Relaxed structures: Li2TiO3

The Li and Ti atoms of Li2TiO3 were arranged in different patterns on the sites that they share. All patterns used one cell of 24 atoms with 12 of these sites, and the atoms and the lattice relaxed.

Li2TiO3 (Immm), relaxed in PBE (VASP):
{"group": "Immm", "cell": {"a": 2.94, "b": 3.979, "c": 9.018}, "sites": [["Li", "4j", 0, 0.5, 0.3302], ["O", "2a", 0, 0, 0], ["O", "4i", 0, 0, 0.3523], ["Ti", "2d", 0, 0.5, 0]]}

Li2TiO3 (C2/m), C2/m order with 50% unlike pairs, relaxed in PBE (VASP):
{"group": "C2/m", "cell": {"a": 5.106, "b": 8.805, "c": 5.128, "beta": 109.9}, "sites": [["Li", "2b", 0, 0.5, 0], ["Li", "2c", 0, 0, 0.5], ["Li", "4h", 0, 0.3397, 0.5], ["O", "4i", 0.2205, 0, 0.232], ["O", "8j", 0.2449, 0.1781, 0.7735], ["Ti", "4g", 0, 0.1677, 0]]}
